Relaxed structures: Sc4PtPd2Zn

In Sc4PtPd2Zn, every Pt atom was replaced by Co, Ni or Ru. Each began in the structure of Sc4PtPd2Zn, and the atoms and the lattice relaxed within its symmetry.

Sc4PtPd2Zn (R-3m), relaxed in PBEsol (our DFT code):
{"group": "R-3m", "cell": {"a": 4.624, "c": 22.726}, "sites": [["Pd", "6c", 0, 0, 0.2466], ["Pt", "3a", 0, 0, 0], ["Sc", "6c", 0, 0, 0.1229], ["Sc", "6c", 0, 0, 0.3732], ["Zn", "3b", 0, 0, 0.5]]}

Sc4PtPd2Zn (R-3m), relaxed in mBEEF (VASP):
{"group": "R-3m", "cell": {"a": 4.674, "c": 22.948}, "sites": [["Pd", "6c", 0, 0, 0.2466], ["Pt", "3a", 0, 0, 0], ["Sc", "6c", 0, 0, 0.1222], ["Sc", "6c", 0, 0, 0.3726], ["Zn", "3b", 0, 0, 0.5]]}

Sc4PtPd2Zn (R-3m), relaxed in r2SCAN+rVV10 (our DFT code):
{"group": "R-3m", "cell": {"a": 4.645, "c": 22.83}, "sites": [["Pd", "6c", 0, 0, 0.2465], ["Pt", "3a", 0, 0, 0], ["Sc", "6c", 0, 0, 0.1229], ["Sc", "6c", 0, 0, 0.3732], ["Zn", "3b", 0, 0, 0.5]]}

Sc4PtPd2Zn (R-3m), relaxed in HSE06 (our DFT code):
{"group": "R-3m", "cell": {"a": 4.675, "c": 22.998}, "sites": [["Pd", "6c", 0, 0, 0.2468], ["Pt", "3a", 0, 0, 0], ["Sc", "6c", 0, 0, 0.1223], ["Sc", "6c", 0, 0, 0.3727], ["Zn", "3b", 0, 0, 0.5]]}

Sc4PtPd2Zn (R-3m), relaxed in HISS+SOC (our DFT code):
{"group": "R-3m", "cell": {"a": 4.67, "c": 22.961}, "sites": [["Pd", "6c", 0, 0, 0.2482], ["Pt", "3a", 0, 0, 0], ["Sc", "6c", 0, 0, 0.1225], ["Sc", "6c", 0, 0, 0.3728], ["Zn", "3b", 0, 0, 0.5]]}

Sc4CoPd2Zn (R-3m), relaxed in mBEEF (VASP):
{"group": "R-3m", "cell": {"a": 4.618, "c": 22.752}, "sites": [["Co", "3a", 0, 0, 0], ["Pd", "6c", 0, 0, 0.2499], ["Sc", "6c", 0, 0, 0.1201], ["Sc", "6c", 0, 0, 0.371], ["Zn", "3b", 0, 0, 0.5]]}

Sc4CoPd2Zn (R-3m), relaxed in HISS+SOC (our DFT code) (doubtful: the cells may be in different spin or electronic states, so their differences needn't come from the stated change):
{"group": "R-3m", "cell": {"a": 4.624, "c": 22.893}, "sites": [["Co", "3a", 0, 0, 0], ["Pd", "6c", 0, 0, 0.2509], ["Sc", "6c", 0, 0, 0.1209], ["Sc", "6c", 0, 0, 0.3719], ["Zn", "3b", 0, 0, 0.5]]}

Sc4NiPd2Zn (R-3m), relaxed in PBEsol (our DFT code):
{"group": "R-3m", "cell": {"a": 4.59, "c": 22.435}, "sites": [["Ni", "3a", 0, 0, 0], ["Pd", "6c", 0, 0, 0.247], ["Sc", "6c", 0, 0, 0.1206], ["Sc", "6c", 0, 0, 0.3712], ["Zn", "3b", 0, 0, 0.5]]}

Sc4NiPd2Zn (R-3m), relaxed in mBEEF (VASP):
{"group": "R-3m", "cell": {"a": 4.647, "c": 22.694}, "sites": [["Ni", "3a", 0, 0, 0], ["Pd", "6c", 0, 0, 0.2472], ["Sc", "6c", 0, 0, 0.1206], ["Sc", "6c", 0, 0, 0.371], ["Zn", "3b", 0, 0, 0.5]]}

Sc4NiPd2Zn (R-3m), relaxed in r2SCAN+rVV10 (our DFT code):
{"group": "R-3m", "cell": {"a": 4.612, "c": 22.533}, "sites": [["Ni", "3a", 0, 0, 0], ["Pd", "6c", 0, 0, 0.2474], ["Sc", "6c", 0, 0, 0.1207], ["Sc", "6c", 0, 0, 0.3713], ["Zn", "3b", 0, 0, 0.5]]}

Sc4NiPd2Zn (R-3m), relaxed in HSE06 (our DFT code):
{"group": "R-3m", "cell": {"a": 4.647, "c": 22.697}, "sites": [["Ni", "3a", 0, 0, 0], ["Pd", "6c", 0, 0, 0.2472], ["Sc", "6c", 0, 0, 0.1203], ["Sc", "6c", 0, 0, 0.3711], ["Zn", "3b", 0, 0, 0.5]]}

Sc4NiPd2Zn (R-3m), relaxed in HISS+SOC (our DFT code):
{"group": "R-3m", "cell": {"a": 4.645, "c": 22.682}, "sites": [["Ni", "3a", 0, 0, 0], ["Pd", "6c", 0, 0, 0.2475], ["Sc", "6c", 0, 0, 0.1204], ["Sc", "6c", 0, 0, 0.3713], ["Zn", "3b", 0, 0, 0.5]]}

Sc4RuPd2Zn (R-3m), relaxed in mBEEF (VASP):
{"group": "R-3m", "cell": {"a": 4.637, "c": 22.891}, "sites": [["Pd", "6c", 0, 0, 0.2502], ["Ru", "3a", 0, 0, 0], ["Sc", "6c", 0, 0, 0.1208], ["Sc", "6c", 0, 0, 0.3716], ["Zn", "3b", 0, 0, 0.5]]}

Sc4RuPd2Zn (R-3m), relaxed in HISS+SOC (our DFT code):
{"group": "R-3m", "cell": {"a": 4.618, "c": 22.976}, "sites": [["Pd", "6c", 0, 0, 0.2512], ["Ru", "3a", 0, 0, 0], ["Sc", "6c", 0, 0, 0.1198], ["Sc", "6c", 0, 0, 0.3713], ["Zn", "3b", 0, 0, 0.5]]}
